Relaxed structures: Ba2BiSbO6

Biaxial strain was applied to Ba2BiSbO6 in the (0001) plane. Positive strain is tensile. The atoms and the rest of the lattice relaxed, so that the only stress is the imposed one.

Ba2BiSbO6 (R-3), relaxed in PBEsol+D3(BJ) (SIESTA):
{"group": "R-3", "cell": {"a": 6.097, "c": 14.524}, "sites": [["Ba", "6c", 0, 0, 0.2481], ["Bi", "3b", 0, 0, 0.5], ["O", "18f", 0.0269, 0.4516, 0.7468], ["Sb", "3a", 0, 0, 0]]}

Ba2BiSbO6 (R-3), -2% biaxial strain in the (0001) plane, relaxed in r2SCAN (our DFT code) (doubtful: two programs disagree under PBEsol):
{"group": "R-3", "cell": {"a": 5.958, "c": 15.048}, "sites": [["Ba", "6c", 0, 0, 0.2515], ["Bi", "3b", 0, 0, 0.5], ["O", "18f", 0.0224, 0.4712, 0.7431], ["Sb", "3a", 0, 0, 0]]}

Ba2BiSbO6 (R-3), -2% biaxial strain in the (0001) plane, relaxed in PBEsol (our DFT code) (doubtful: two programs disagree under PBEsol):
{"group": "R-3", "cell": {"a": 5.948, "c": 14.949}, "sites": [["Ba", "6c", 0, 0, 0.2511], ["Bi", "3b", 0, 0, 0.5], ["O", "18f", 0.0222, 0.461, 0.7437], ["Sb", "3a", 0, 0, 0]]}

Ba2BiSbO6 (R-3), -2% biaxial strain in the (0001) plane, relaxed in PBEsol+D3(BJ) (SIESTA):
{"group": "R-3", "cell": {"a": 5.976, "c": 14.837}, "sites": [["Ba", "6c", 0, 0, 0.25], ["Bi", "3b", 0, 0, 0.5], ["O", "18f", 0.0223, 0.4544, 0.7449], ["Sb", "3a", 0, 0, 0]]}

Ba2BiSbO6 (R-3), -1% biaxial strain in the (0001) plane, relaxed in PBEsol+D3(BJ) (SIESTA):
{"group": "R-3", "cell": {"a": 6.036, "c": 14.669}, "sites": [["Ba", "6c", 0, 0, 0.2489], ["Bi", "3b", 0, 0, 0.5], ["O", "18f", 0.0248, 0.4528, 0.7459], ["Sb", "3a", 0, 0, 0]]}

Ba2BiSbO6 (R-3), +1% biaxial strain in the (0001) plane, relaxed in r2SCAN (our DFT code) (doubtful: two programs disagree under PBEsol):
{"group": "R-3", "cell": {"a": 6.141, "c": 14.597}, "sites": [["Ba", "6c", 0, 0, 0.2482], ["Bi", "3b", 0, 0, 0.5], ["O", "18f", 0.029, 0.467, 0.7455], ["Sb", "3a", 0, 0, 0]]}

Ba2BiSbO6 (R-3), +1% biaxial strain in the (0001) plane, relaxed in PBEsol+D3(BJ) (SIESTA):
{"group": "R-3", "cell": {"a": 6.158, "c": 14.396}, "sites": [["Ba", "6c", 0, 0, 0.2475], ["Bi", "3b", 0, 0, 0.5], ["O", "18f", 0.0288, 0.4507, 0.7475], ["Sb", "3a", 0, 0, 0]]}

Ba2BiSbO6 (R-3), +2% biaxial strain in the (0001) plane, relaxed in r2SCAN (our DFT code) (doubtful: two programs disagree under PBEsol):
{"group": "R-3", "cell": {"a": 6.202, "c": 14.477}, "sites": [["Ba", "6c", 0, 0, 0.2474], ["Bi", "3b", 0, 0, 0.5], ["O", "18f", 0.0308, 0.467, 0.7462], ["Sb", "3a", 0, 0, 0]]}

Ba2BiSbO6 (R-3), +2% biaxial strain in the (0001) plane, relaxed in PBEsol (our DFT code) (doubtful: two programs disagree under PBEsol):
{"group": "R-3", "cell": {"a": 6.191, "c": 14.367}, "sites": [["Ba", "6c", 0, 0, 0.2467], ["Bi", "3b", 0, 0, 0.5], ["O", "18f", 0.0309, 0.4582, 0.7471], ["Sb", "3a", 0, 0, 0]]}

Ba2BiSbO6 (R-3), +2% biaxial strain in the (0001) plane, relaxed in PBEsol+D3(BJ) (SIESTA):
{"group": "R-3", "cell": {"a": 6.219, "c": 14.281}, "sites": [["Ba", "6c", 0, 0, 0.2471], ["Bi", "3b", 0, 0, 0.5], ["O", "18f", 0.0305, 0.4502, 0.7482], ["Sb", "3a", 0, 0, 0]]}

Ba2BiSbO6 (R-3), +2% biaxial strain in the (0001) plane, other dimensions held, relaxed in r2SCAN (our DFT code) (doubtful: two programs disagree under PBEsol):
{"group": "R-3", "cell": {"a": 6.202, "c": 14.731}, "sites": [["Ba", "6c", 0, 0, 0.2476], ["Bi", "3b", 0, 0, 0.5], ["O", "18f", 0.0298, 0.4692, 0.7454], ["Sb", "3a", 0, 0, 0]]}

Ba2BiSbO6 (R-3), +2% biaxial strain in the (0001) plane, other dimensions held, relaxed in PBEsol (our DFT code) (doubtful: two programs disagree under PBEsol):
{"group": "R-3", "cell": {"a": 6.191, "c": 14.624}, "sites": [["Ba", "6c", 0, 0, 0.2467], ["Bi", "3b", 0, 0, 0.5], ["O", "18f", 0.03, 0.4598, 0.7464], ["Sb", "3a", 0, 0, 0]]}

Ba2BiSbO6 (R-3), +2% biaxial strain in the (0001) plane, other dimensions held, relaxed in PBEsol+D3(BJ) (SIESTA):
{"group": "R-3", "cell": {"a": 6.219, "c": 14.524}, "sites": [["Ba", "6c", 0, 0, 0.2467], ["Bi", "3b", 0, 0, 0.5], ["O", "18f", 0.0297, 0.4518, 0.7476], ["Sb", "3a", 0, 0, 0]]}
